Computed properties of Ta4NbV3W4Mo4 (Amm2)

Ta4NbV3W4Mo4 was modelled from TaNbWMo (P4mm) by rearranging the Nb and Ta atoms into a pattern of space group Cmmm, then replacing 75% of the Nb by V in an ordered pattern.

Structure relaxed by r2SCAN in the program VASP. Relaxed separately: PBEsol (VASP) and the machine-learned potential PET-MAD-S 1.6.

Computing times, on virtual CPUs of a shared Intel Xeon server
Method | k-points | One run
r2SCAN (VASP) | 5×5×5 | 4.7 min on 8 CPUs
PBEsol (VASP) | 5×5×5 | 2.6 min on 6 CPUs
TM (VASP) | 5×5×5 | 20 min on 4 CPUs
PET-MAD-S 1.6 | n/a | under 1 s on 1 CPU
One run is the wall time to compute the 16-atom cell from scratch, at fixed geometry with those k-points, plus any analysis of its bands, orbitals and charges, which differs between methods.

The density of states is a broadened average over interpolated bands, and can be 20% or more from the value at the Fermi level itself.

The crystal is orthorhombic (Amm2). Its primitive cell in POSCAR format:
Ta4NbV3W4Mo4
1.0
-6.346 0 0
0 6.3382 0
0 3.1691 -6.339
V Ta Mo Nb W
3 4 4 1 4
Direct
0 0.2493 0.5013
0.5 0.2493 0.5013
0 0.4985 0.003
0 0.7479 0.5041
0.5 0.7501 0.4997
0 0.0008 0.9984
0.5 0.0009 0.9982
0.2481 0.3733 0.7481
0.7519 0.3733 0.7481
0.2481 0.8786 0.7481
0.7519 0.8786 0.7481
0.5 0.5011 0.9979
0.2471 0.6138 0.2531
0.7529 0.6138 0.2531
0.2471 0.1331 0.2531
0.7529 0.1331 0.2531

At 0 K, PET-MAD-S 1.6 finds no imaginary vibration in a supercell of 64 atoms. Its r2SCAN energy of mixing from TaNbWMo and TaVWMo in the Cmmm structure is +7 meV/atom.

Property | Method and value
Formation energy (eV/atom) | r2SCAN gives −0.091, PBEsol gives −0.091, PET-MAD-S 1.6 gives −0.092
Volume per atom (Å³) | r2SCAN gives 15.94, PBEsol gives 15.61, PET-MAD-S 1.6 gives 16.03
Bulk modulus (GPa) | PET-MAD-S 1.6 gives 182
Density of states within 0.4 eV of E_F (states/eV per atom) | r2SCAN gives 0.77, PBEsol gives 0.75

It has no band gap in r2SCAN, and the states at the Fermi level are mainly Mo d, V d and W d.